Relaxed structures: Sr2Au3Zn4Sn

The amount of Ba in Sr2Au3Zn4Sn was varied, by putting it in place of one Sr atom in cells of 40 and 20 atoms. In each cell the atoms and the lattice relaxed.

Sr2Au3Zn4Sn (P-4m2), relaxed in PBEsol:
{"group": "P-4m2", "cell": {"a": 4.387, "c": 10.997}, "sites": [["Au", "1a", 0, 0, 0], ["Au", "2g", 0, 0.5, 0.6273], ["Sn", "1b", 0.5, 0.5, 0], ["Sr", "2g", 0, 0.5, 0.2561], ["Zn", "1c", 0.5, 0.5, 0.5], ["Zn", "1d", 0, 0, 0.5], ["Zn", "2g", 0, 0.5, 0.8579]]}

Sr2Au3Zn4Sn (P-4m2), relaxed in r2SCAN+D3(BJ)-ATM:
{"group": "P-4m2", "cell": {"a": 4.416, "c": 10.979}, "sites": [["Au", "1a", 0, 0, 0], ["Au", "2g", 0, 0.5, 0.6263], ["Sn", "1b", 0.5, 0.5, 0], ["Sr", "2g", 0, 0.5, 0.2558], ["Zn", "1c", 0.5, 0.5, 0.5], ["Zn", "1d", 0, 0, 0.5], ["Zn", "2g", 0, 0.5, 0.8581]]}

Sr2Au3Zn4Sn (P-4m2), relaxed in HSE06:
{"group": "P-4m2", "cell": {"a": 4.48, "c": 11.089}, "sites": [["Au", "1a", 0, 0, 0], ["Au", "2g", 0, 0.5, 0.6259], ["Sn", "1b", 0.5, 0.5, 0], ["Sr", "2g", 0, 0.5, 0.2548], ["Zn", "1c", 0.5, 0.5, 0.5], ["Zn", "1d", 0, 0, 0.5], ["Zn", "2g", 0, 0.5, 0.8579]]}

Ba substituting for Sr in Sr2Au3Zn4Sn (P-4m2), 12.5% Ba, relaxed in r2SCAN:
40
Lattice="0 8.9191 0 -8.9153 0 0 4.4576 4.4596 11.0045" pbc="T T T"
Zn -6.663 4.478 1.55
Zn -2.253 4.478 1.55
Zn -6.663 8.9 1.55
Zn -2.253 8.9 1.55
Sr -4.458 2.23 2.821
Ba 0 2.23 2.826
Sr -4.458 6.689 2.826
Sr 0 6.689 2.804
Au -6.662 4.482 4.133
Au -2.253 4.482 4.133
Au -6.662 8.897 4.133
Au -2.253 8.897 4.133
Zn -4.458 4.451 5.527
Zn 0 4.489 5.509
Zn -2.222 6.689 5.522
Zn 2.222 6.689 5.522
Zn -4.458 8.928 5.527
Zn 0 8.89 5.509
Zn -6.656 11.149 5.519
Zn -2.259 11.149 5.519
Au 0 11.149 6.838
Au -4.458 6.689 6.885
Au 0 6.689 6.897
Au -4.458 11.149 6.91
Sr -2.231 4.464 8.184
Sr 2.231 4.464 8.184
Sr -2.231 8.915 8.184
Sr 2.231 8.915 8.184
Zn 0 6.689 9.442
Zn 0 11.149 9.396
Zn -4.458 6.689 9.464
Zn -4.458 11.149 9.457
Au 0 4.447 10.974
Sn -2.207 6.689 11.002
Sn 2.207 6.689 11.002
Au -4.458 8.938 10.996
Au 0 8.932 10.974
Sn -2.207 11.149 10.987
Sn 2.207 11.149 10.987
Au -4.458 13.36 10.996

Ba substituting for Sr in Sr2Au3Zn4Sn (P-4m2), 12.5% Ba, relaxed in PBEsol:
40
Lattice="0 8.8061 0 -8.802 0 0 4.401 4.4031 11.0046" pbc="T T T"
Sn -6.589 2.202 -0.001
Sn -2.213 2.202 -0.001
Zn -6.581 4.421 1.555
Zn -2.221 4.421 1.555
Zn -6.581 8.788 1.555
Zn -2.221 8.788 1.555
Sr -4.401 2.202 2.817
Ba 0 2.202 2.825
Sr -4.401 6.605 2.827
Sr 0 6.605 2.803
Au -6.578 4.424 4.113
Au -2.224 4.424 4.113
Au -6.578 8.785 4.113
Au -2.224 8.785 4.113
Zn -4.401 4.391 5.526
Zn 0 4.432 5.505
Zn -2.191 6.605 5.522
Zn 2.191 6.605 5.522
Zn -4.401 8.818 5.526
Zn 0 8.777 5.505
Zn -6.571 11.008 5.512
Zn -2.231 11.008 5.512
Au -4.401 6.605 6.9
Au 0 6.605 6.921
Au -4.401 11.008 6.932
Au 0 11.008 6.856
Sr -2.202 4.407 8.185
Sr 2.202 4.407 8.185
Sr -2.202 8.802 8.185
Sr 2.202 8.802 8.185
Zn 0 6.605 9.448
Zn 0 11.008 9.393
Zn -4.401 6.605 9.453
Zn -4.401 11.008 9.459
Au -4.401 8.818 10.998
Au 0 8.82 10.977
Sn -2.179 11.008 10.987
Sn 2.179 11.008 10.987
Au -4.401 13.197 10.998
Au 0 13.196 10.977

Ba substituting for Sr in Sr2Au3Zn4Sn (P-4m2), 12.5% Ba, relaxed in r2SCAN+D3(BJ)-ATM:
40
Lattice="0 8.8617 0 -8.8695 0 0 4.4348 4.4308 10.9873" pbc="T T T"
Zn -6.629 4.449 1.547
Zn -2.241 4.449 1.547
Zn -6.629 8.843 1.547
Zn -2.241 8.843 1.547
Sr -4.435 2.215 2.812
Ba 0 2.215 2.822
Sr -4.435 6.646 2.818
Sr 0 6.646 2.797
Au -6.627 4.455 4.118
Au -2.242 4.455 4.118
Au -6.627 8.838 4.118
Au -2.242 8.838 4.118
Zn -4.435 4.42 5.517
Zn 0 4.462 5.499
Zn -2.208 6.646 5.516
Zn 2.208 6.646 5.516
Zn 0 8.831 5.499
Zn -4.435 8.873 5.517
Zn -6.62 11.077 5.51
Zn -2.249 11.077 5.51
Au 0 11.077 6.832
Au -4.435 6.646 6.877
Au 0 6.646 6.898
Au -4.435 11.077 6.91
Sr -2.219 4.435 8.177
Sr 2.219 4.435 8.177
Sr -2.219 8.858 8.177
Sr 2.219 8.858 8.177
Zn -4.435 6.646 9.442
Zn 0 6.646 9.434
Zn -4.435 11.077 9.447
Zn 0 11.077 9.379
Sn -2.201 6.646 10.982
Sn 2.201 6.646 10.982
Au -4.435 8.877 10.978
Au 0 8.876 10.959
Sn -2.194 11.077 10.968
Sn 2.194 11.077 10.968
Au -4.435 13.278 10.978
Au 0 13.278 10.959

Ba substituting for Sr in Sr2Au3Zn4Sn (P-4m2), 12.5% Ba, relaxed in HSE06:
40
Lattice="0 8.9891 0 -8.993 0 0 4.4965 4.4945 11.0989" pbc="T T T"
Zn -6.725 4.514 1.566
Zn -2.268 4.514 1.566
Zn -6.725 8.969 1.566
Zn -2.268 8.969 1.566
Sr -4.496 2.247 2.826
Ba 0 2.247 2.838
Sr -4.496 6.742 2.838
Sr 0 6.742 2.81
Au -6.722 4.517 4.164
Au -2.271 4.517 4.164
Au -6.722 8.967 4.164
Au -2.271 8.967 4.164
Zn -4.496 4.482 5.572
Zn 0 4.526 5.554
Zn -2.238 6.742 5.572
Zn 2.238 6.742 5.572
Zn -4.496 9.002 5.572
Zn 0 8.958 5.554
Zn -6.714 11.236 5.566
Zn -2.279 11.236 5.566
Au -4.496 6.742 6.941
Au 0 11.236 6.894
Au 0 6.742 6.966
Au -4.496 11.236 6.975
Sr -2.251 4.5 8.272
Sr 2.251 4.5 8.272
Sr -2.251 8.984 8.272
Sr 2.251 8.984 8.272
Zn -4.496 6.742 9.537
Zn 0 6.742 9.529
Zn -4.496 11.236 9.541
Zn 0 11.236 9.465
Sn -2.231 6.742 11.097
Sn 2.231 6.742 11.097
Au -4.496 9.006 11.091
Au 0 9.006 11.073
Sn -2.22 11.236 11.078
Sn 2.22 11.236 11.078
Au -4.496 13.467 11.091
Au 0 13.467 11.073

Ba substituting for Sr in Sr2Au3Zn4Sn (P-4m2), 25% Ba, relaxed in r2SCAN:
20
Lattice="-4.4657 4.473 0 -4.4657 -4.473 0 4.4657 0 11.0445" pbc="T T T"
Zn -6.699 0 1.552
Zn -2.233 0 1.552
Ba -4.466 -2.237 2.83
Sr -4.466 2.237 2.828
Au -6.699 0 4.162
Au -2.233 0 4.162
Zn 0 -0.074 5.548
Zn -4.466 0.074 5.548
Zn -2.158 -2.237 5.561
Zn -2.308 2.237 5.561
Au 0 2.237 6.793
Au 0 -2.237 7.037
Sr -2.233 0 8.212
Sr 2.233 0 8.212
Zn 0 2.237 9.352
Zn 0 -2.237 9.586
Au 0 0.066 10.987
Sn -2.159 2.237 11.031
Sn 2.159 2.237 11.031
Au 0 4.407 10.987

Ba substituting for Sr in Sr2Au3Zn4Sn (P-4m2), 25% Ba, relaxed in PBEsol:
20
Lattice="-4.3813 4.3897 0 -4.3813 -4.3897 0 4.3813 0 11.1453" pbc="T T T"
Zn -6.572 0 1.587
Zn -2.191 0 1.587
Ba -4.381 -2.195 2.874
Sr -4.381 2.195 2.858
Au -6.572 0 4.17
Au -2.191 0 4.17
Zn -2.124 -2.195 5.606
Zn 0 -0.064 5.593
Zn -4.381 0.064 5.593
Zn -2.258 2.195 5.606
Au 0 2.195 6.901
Au 0 -2.195 7.104
Sr -2.191 0 8.275
Sr 2.191 0 8.275
Zn 0 2.195 9.447
Zn 0 -2.195 9.627
Au 0 0.043 11.098
Sn -2.136 2.195 11.136
Sn 2.136 2.195 11.136
Au 0 4.346 11.098

Ba substituting for Sr in Sr2Au3Zn4Sn (P-4m2), 25% Ba, relaxed in r2SCAN+D3(BJ)-ATM:
20
Lattice="-4.4303 4.439 0 -4.4303 -4.439 0 4.4303 0 11.0588" pbc="T T T"
Zn -6.646 0 1.558
Zn -2.215 0 1.558
Ba -4.43 -2.219 2.837
Sr -4.43 2.219 2.831
Au -6.646 0 4.157
Au -2.215 0 4.157
Zn -2.142 -2.219 5.567
Zn 0 -0.072 5.555
Zn -4.43 0.072 5.555
Zn -2.289 2.219 5.567
Au 0 2.219 6.817
Au 0 -2.219 7.05
Sr -2.215 0 8.222
Sr 2.215 0 8.222
Zn 0 2.219 9.367
Zn 0 -2.219 9.585
Au 0 0.058 11.004
Sn -2.148 2.219 11.047
Sn 2.148 2.219 11.047
Au 0 4.381 11.004

Ba substituting for Sr in Sr2Au3Zn4Sn (P-4m2), 25% Ba, relaxed in HSE06:
20
Lattice="-4.5004 4.5106 0 -4.5004 -4.5106 0 4.5004 0 11.1407" pbc="T T T"
Zn -6.751 0 1.569
Zn -2.25 0 1.569
Ba -4.5 -2.255 2.841
Sr -4.5 2.255 2.838
Au -6.751 0 4.192
Au -2.25 0 4.192
Zn -2.174 -2.255 5.605
Zn 0 -0.075 5.597
Zn -4.5 0.075 5.597
Zn -2.326 2.255 5.605
Au 0 2.255 6.851
Au 0 -2.255 7.107
Sr -2.25 0 8.301
Sr 2.25 0 8.301
Zn 0 2.255 9.424
Zn 0 -2.255 9.674
Au 0 0.076 11.089
Sn -2.173 2.255 11.125
Sn 2.173 2.255 11.125
Au 0 4.435 11.089
